Relaxed structures: Ti5In

Films of Ti5In with (010) faces were cut to different thicknesses. Each has the bulk's composition, and bare surfaces. Indices refer to the conventional cell of the ordered crystal (Amm2). On the hexagonal axes of the simpler crystal in which Ti and In aren't told apart, (010) is of the type {11-20}. The in-plane lattice was held at the bulk's, and all atoms relaxed.

Ti5In (Amm2), relaxed in r2SCAN+D3(BJ):
{"group": "Amm2", "cell": {"a": 4.759, "b": 2.95, "c": 15.021}, "sites": [["In", "2b", 0.5, 0, 0.8813], ["Ti", "2a", 0, 0, 0.3266], ["Ti", "2a", 0, 0, 0.6583], ["Ti", "2a", 0, 0, 0.9997], ["Ti", "2b", 0.5, 0, 0.2096], ["Ti", "2b", 0.5, 0, 0.5478]]}

The (010) surface of Ti5In (Amm2), 4.4 Å film, relaxed in r2SCAN:
18
Lattice="15.1429 0 0 0 4.7896 0 0 0 15.9322" pbc="T T F"
In 5.468 2.395 6.328
Ti 3.014 0 6.551
Ti 7.515 0 6.559
Ti 0.836 2.395 6.596
Ti 10.4 2.395 6.655
Ti 12.288 0 6.761
Ti 0.669 0 7.966
Ti 5.253 0 7.966
Ti 9.745 0 7.966
Ti 3.012 2.395 7.966
Ti 8.038 2.395 7.966
In 13.411 2.395 7.966
Ti 12.288 0 9.171
Ti 0.836 2.395 9.336
Ti 10.4 2.395 9.278
Ti 3.014 0 9.381
Ti 7.515 0 9.373
In 5.468 2.395 9.604

The (010) surface of Ti5In (Amm2), 4.4 Å film, relaxed in PBEsol:
18
Lattice="14.9716 0 0 0 4.7569 0 0 0 15.9322" pbc="T T F"
In 5.403 2.378 6.336
Ti 2.982 0 6.574
Ti 7.44 0 6.579
Ti 0.813 2.378 6.61
Ti 10.298 2.378 6.667
Ti 12.142 0 6.766
Ti 0.644 0 7.966
Ti 5.206 0 7.966
Ti 9.657 0 7.966
Ti 2.977 2.378 7.966
Ti 7.943 2.378 7.966
In 13.239 2.378 7.966
Ti 12.142 0 9.166
Ti 0.813 2.378 9.322
Ti 10.298 2.378 9.265
Ti 2.982 0 9.358
Ti 7.44 0 9.353
In 5.403 2.378 9.597

The (010) surface of Ti5In (Amm2), 4.4 Å film, relaxed in r2SCAN+D3(BJ):
18
Lattice="15.0305 0 0 0 4.7587 0 0 0 15.9322" pbc="T T F"
In 5.422 2.379 6.317
Ti 2.986 0 6.542
Ti 7.466 0 6.551
Ti 0.816 2.379 6.587
Ti 10.328 2.379 6.65
Ti 12.219 0 6.755
Ti 0.642 0 7.966
Ti 5.213 0 7.966
Ti 9.685 0 7.966
Ti 2.986 2.379 7.966
Ti 7.973 2.379 7.966
In 13.31 2.379 7.966
Ti 12.219 0 9.178
Ti 0.816 2.379 9.345
Ti 10.328 2.379 9.282
Ti 2.986 0 9.39
Ti 7.466 0 9.381
In 5.422 2.379 9.615

The (010) surface of Ti5In (Amm2), 5.9 Å film, relaxed in r2SCAN (doubtful: the cells may differ in a second way, such as a distortion that only some of them made, so their differences needn't come from the stated change):
24
Lattice="15.1429 0 0 0 4.7896 0 0 0 17.3983" pbc="T T F"
In 5.715 2.395 6.624
In 13.204 2.395 6.627
Ti 1.887 2.395 6.735
Ti 9.461 2.395 6.809
Ti 3.864 0 6.884
Ti 7.536 0 6.936
Ti 11.385 0 6.939
Ti 15.054 0 6.886
Ti 1.888 0 8.642
Ti 5.674 0 8.697
Ti 13.246 0 8.701
Ti 0.141 2.395 8.663
Ti 3.635 2.395 8.66
Ti 7.713 2.395 8.735
Ti 11.207 2.395 8.738
Ti 9.46 0 8.756
Ti 3.813 0 10.459
Ti 7.482 0 10.512
Ti 11.436 0 10.514
Ti 15.108 0 10.462
Ti 1.89 2.395 10.589
Ti 9.458 2.395 10.664
In 5.633 2.395 10.772
In 13.287 2.395 10.774

The (010) surface of Ti5In (Amm2), 5.9 Å film, relaxed in PBEsol (doubtful: the cells may differ in a second way, such as a distortion that only some of them made, so their differences needn't come from the stated change):
24
Lattice="14.9716 0 0 0 4.7569 0 0 0 17.3983" pbc="T T F"
Ti 1.869 2.378 6.749
In 5.647 2.378 6.669
In 13.058 2.378 6.666
Ti 9.351 2.378 6.817
Ti 3.811 0 6.922
Ti 14.897 0 6.919
Ti 7.458 0 6.97
Ti 11.246 0 6.967
Ti 1.867 0 8.647
Ti 5.61 0 8.702
Ti 13.096 0 8.696
Ti 0.159 2.378 8.662
Ti 3.575 2.378 8.666
Ti 7.645 2.378 8.736
Ti 11.061 2.378 8.732
Ti 9.353 0 8.751
Ti 3.76 0 10.432
Ti 14.944 0 10.428
Ti 7.411 0 10.48
Ti 11.297 0 10.476
Ti 1.865 2.378 10.581
Ti 9.355 2.378 10.65
In 5.572 2.378 10.733
In 13.133 2.378 10.729

The (010) surface of Ti5In (Amm2), 5.9 Å film, relaxed in r2SCAN+D3(BJ) (doubtful: the cells may differ in a second way, such as a distortion that only some of them made, so their differences needn't come from the stated change):
24
Lattice="15.0305 0 0 0 4.7587 0 0 0 17.3983" pbc="T T F"
In 5.681 2.379 6.602
In 13.099 2.379 6.604
Ti 1.873 2.379 6.728
Ti 9.391 2.379 6.81
Ti 3.842 0 6.863
Ti 7.486 0 6.922
Ti 11.295 0 6.924
Ti 14.936 0 6.865
Ti 1.874 0 8.634
Ti 5.632 0 8.697
Ti 13.147 0 8.701
Ti 0.129 2.379 8.657
Ti 3.62 2.379 8.655
Ti 7.644 2.379 8.741
Ti 11.135 2.379 8.743
Ti 9.389 0 8.764
Ti 3.779 0 10.474
Ti 7.421 0 10.533
Ti 11.357 0 10.535
Ti 15.001 0 10.477
Ti 1.875 2.379 10.588
Ti 9.388 2.379 10.671
In 5.583 2.379 10.794
In 13.196 2.379 10.796

The (010) surface of Ti5In (Amm2), 7.3 Å film, relaxed in r2SCAN:
30
Lattice="15.1429 0 0 0 4.7896 0 0 0 18.8643" pbc="T T F"
In 5.565 2.395 6.372
Ti 2.83 0 6.545
Ti 7.653 0 6.524
Ti 0.88 2.395 6.571
Ti 10.483 2.395 6.675
Ti 12.304 0 6.801
In 13.387 2.395 7.708
Ti 0.112 0 8.01
Ti 5.042 0 8.02
Ti 9.88 0 8.014
Ti 3.118 2.395 8.016
Ti 8.194 2.395 7.996
Ti 2.502 0 9.432
Ti 7.455 0 9.432
Ti 12.68 0 9.432
Ti 0.611 2.395 9.432
In 5.701 2.395 9.432
Ti 10.771 2.395 9.432
Ti 5.042 0 10.845
Ti 3.118 2.395 10.848
Ti 0.112 0 10.854
Ti 9.88 0 10.85
Ti 8.194 2.395 10.868
In 13.387 2.395 11.156
Ti 12.304 0 12.064
Ti 10.483 2.395 12.19
Ti 2.83 0 12.319
Ti 7.653 0 12.34
Ti 0.88 2.395 12.294
In 5.565 2.395 12.492

The (010) surface of Ti5In (Amm2), 7.3 Å film, relaxed in PBEsol:
30
Lattice="14.9716 0 0 0 4.7569 0 0 0 18.8643" pbc="T T F"
In 5.476 2.378 6.383
Ti 2.833 0 6.583
Ti 7.553 0 6.556
Ti 0.893 2.378 6.608
Ti 10.346 2.378 6.723
Ti 12.124 0 6.899
In 13.247 2.378 7.73
Ti 0.174 0 8.025
Ti 5.013 0 8.013
Ti 8.081 2.378 8.02
Ti 9.75 0 8.056
Ti 3.055 2.378 8.055
Ti 2.531 0 9.432
Ti 7.359 0 9.432
Ti 12.522 0 9.432
Ti 0.607 2.378 9.432
In 5.61 2.378 9.432
Ti 10.65 2.378 9.432
Ti 0.174 0 10.839
Ti 9.75 0 10.808
Ti 3.055 2.378 10.809
Ti 8.081 2.378 10.845
Ti 5.013 0 10.851
In 13.247 2.378 11.134
Ti 12.124 0 11.965
Ti 10.346 2.378 12.142
Ti 2.833 0 12.282
Ti 7.553 0 12.308
Ti 0.893 2.378 12.256
In 5.476 2.378 12.482

The (010) surface of Ti5In (Amm2), 7.3 Å film, relaxed in r2SCAN+D3(BJ):
30
Lattice="15.0305 0 0 0 4.7587 0 0 0 18.8643" pbc="T T F"
In 5.511 2.379 6.367
Ti 2.826 0 6.531
Ti 7.605 0 6.519
Ti 0.861 2.379 6.56
Ti 10.391 2.379 6.661
Ti 12.223 0 6.765
In 13.274 2.379 7.712
Ti 0.117 0 8.008
Ti 5.019 0 8.013
Ti 9.819 0 8.015
Ti 3.076 2.379 8.021
Ti 8.127 2.379 7.997
Ti 2.494 0 9.432
Ti 7.41 0 9.432
Ti 12.605 0 9.432
Ti 0.587 2.379 9.432
In 5.646 2.379 9.432
Ti 10.699 2.379 9.432
Ti 9.819 0 10.849
Ti 3.076 2.379 10.844
Ti 0.117 0 10.856
Ti 5.019 0 10.851
Ti 8.127 2.379 10.867
In 13.274 2.379 11.152
Ti 12.223 0 12.099
Ti 10.391 2.379 12.204
Ti 2.826 0 12.333
Ti 7.605 0 12.346
Ti 0.861 2.379 12.304
In 5.511 2.379 12.497

The (010) surface of Ti5In (Amm2), 8.8 Å film, relaxed in r2SCAN:
36
Lattice="15.1429 0 0 0 4.7896 0 0 0 20.3304" pbc="T T F"
Ti 3.023 0 6.534
Ti 1.059 2.395 6.526
In 5.592 2.395 6.51
Ti 12.207 0 6.593
Ti 7.564 0 6.66
Ti 10.43 2.395 6.711
In 13.407 2.395 7.465
Ti 0.074 0 7.819
Ti 3.194 2.395 8.039
Ti 9.841 0 8.064
Ti 8.169 2.395 8.077
Ti 5.04 0 8.258
Ti 12.559 0 9.175
Ti 2.408 0 9.306
Ti 0.655 2.395 9.284
Ti 10.684 2.395 9.438
Ti 7.527 0 9.541
In 5.738 2.395 9.658
In 13.309 2.395 10.672
Ti 15.098 0 10.789
Ti 3.113 2.395 10.893
Ti 9.979 0 11.025
Ti 8.227 2.395 11.046
Ti 4.988 0 11.155
Ti 12.611 0 12.072
Ti 2.269 0 12.267
Ti 0.598 2.395 12.254
Ti 10.765 2.395 12.291
Ti 7.645 0 12.512
In 5.835 2.395 12.865
Ti 2.858 2.395 13.62
Ti 4.636 0 13.738
Ti 15.136 0 13.671
Ti 10.594 0 13.797
Ti 8.63 2.395 13.805
In 13.163 2.395 13.821

The (010) surface of Ti5In (Amm2), 8.8 Å film, relaxed in PBEsol:
36
Lattice="14.9716 0 0 0 4.7569 0 0 0 20.3304" pbc="T T F"
In 5.52 2.378 6.527
Ti 2.992 0 6.604
Ti 1.053 2.378 6.596
Ti 7.503 0 6.699
Ti 12.03 0 6.659
Ti 10.272 2.378 6.736
In 13.252 2.378 7.497
Ti 0.104 0 7.858
Ti 9.728 0 8.118
Ti 3.156 2.378 8.089
Ti 8.051 2.378 8.097
Ti 5.01 0 8.257
Ti 12.396 0 9.195
Ti 0.668 2.378 9.305
Ti 2.416 0 9.355
Ti 10.565 2.378 9.42
Ti 7.441 0 9.552
In 5.666 2.378 9.676
In 13.152 2.378 10.655
Ti 14.926 0 10.778
Ti 3.079 2.378 10.91
Ti 9.902 0 10.975
Ti 8.154 2.378 11.025
Ti 4.91 0 11.135
Ti 12.496 0 12.073
Ti 2.243 0 12.212
Ti 0.565 2.378 12.233
Ti 10.642 2.378 12.241
Ti 7.589 0 12.473
In 5.767 2.378 12.833
Ti 0.017 0 13.631
Ti 2.786 2.378 13.595
Ti 4.544 0 13.671
Ti 10.478 0 13.726
Ti 8.539 2.378 13.734
In 13.005 2.378 13.803

The (010) surface of Ti5In (Amm2), 8.8 Å film, relaxed in r2SCAN+D3(BJ):
36
Lattice="15.0305 0 0 0 4.7587 0 0 0 20.3304" pbc="T T F"
Ti 3.003 0 6.527
Ti 1.033 2.379 6.523
In 5.544 2.379 6.493
Ti 7.529 0 6.649
Ti 12.119 0 6.584
Ti 10.333 2.379 6.705
In 13.297 2.379 7.48
Ti 0.081 0 7.827
Ti 3.163 2.379 8.042
Ti 9.774 0 8.077
Ti 8.095 2.379 8.078
Ti 5.023 0 8.233
Ti 12.476 0 9.179
Ti 2.408 0 9.313
Ti 0.644 2.379 9.291
Ti 10.605 2.379 9.434
Ti 7.473 0 9.551
In 5.683 2.379 9.651
In 13.199 2.379 10.68
Ti 14.989 0 10.779
Ti 3.09 2.379 10.896
Ti 9.924 0 11.018
Ti 8.159 2.379 11.039
Ti 4.96 0 11.151
Ti 12.539 0 12.098
Ti 2.258 0 12.254
Ti 0.579 2.379 12.252
Ti 10.678 2.379 12.288
Ti 7.596 0 12.503
In 5.782 2.379 12.85
Ti 2.818 2.379 13.626
Ti 0.014 0 13.682
Ti 4.604 0 13.747
Ti 10.519 0 13.803
Ti 8.549 2.379 13.808
In 13.059 2.379 13.837
